Relaxed structures: ZrVC2

Films of ZrVC2 with (110) faces were cut to different thicknesses. Each has the bulk's composition, and bare surfaces. Indices refer to the conventional cell of the ordered crystal (P4/mmm). On the cubic axes of the simpler crystal in which V and Zr aren't told apart, (110) is of the type {100}. The in-plane lattice was held at the bulk's, and all atoms relaxed.

The (110) surface of ZrVC2 (P4/mmm), 4.4 Å film, relaxed in PBEsol (GPAW):
8
Lattice="4.3795 0 0 0 4.4485 0 0 0 15.2242" pbc="T T F"
Zr 2.19 0 6.443
C 2.19 2.224 6.526
C 0 0 6.581
V 0 2.224 6.716
V 0 0 8.508
C 0 2.224 8.643
C 2.19 0 8.698
Zr 2.19 2.224 8.781

The (110) surface of ZrVC2 (P4/mmm), 6.7 Å film, relaxed in PBEsol (GPAW):
12
Lattice="4.3795 0 0 0 4.4485 0 0 0 17.4485" pbc="T T F"
Zr 2.19 0 6.492
C 2.19 2.224 6.481
C 0 0 6.609
V 0 2.224 6.764
V 0 0 8.724
C 2.19 0 8.724
C 0 2.224 8.724
Zr 2.19 2.224 8.724
V 0 2.224 10.684
C 0 0 10.839
Zr 2.19 0 10.956
C 2.19 2.224 10.967

The (110) surface of ZrVC2 (P4/mmm), 8.9 Å film, relaxed in PBEsol (GPAW):
16
Lattice="4.3795 0 0 0 4.4485 0 0 0 19.6727" pbc="T T F"
Zr 2.19 0 6.474
C 2.19 2.224 6.491
C 0 0 6.631
V 0 2.224 6.777
C 2.19 0 8.675
C 0 2.224 8.705
V 0 0 8.752
Zr 2.19 2.224 8.759
Zr 2.19 0 10.913
V 0 2.224 10.921
C 0 0 10.968
C 2.19 2.224 10.998
V 0 0 12.896
C 0 2.224 13.041
C 2.19 0 13.182
Zr 2.19 2.224 13.199
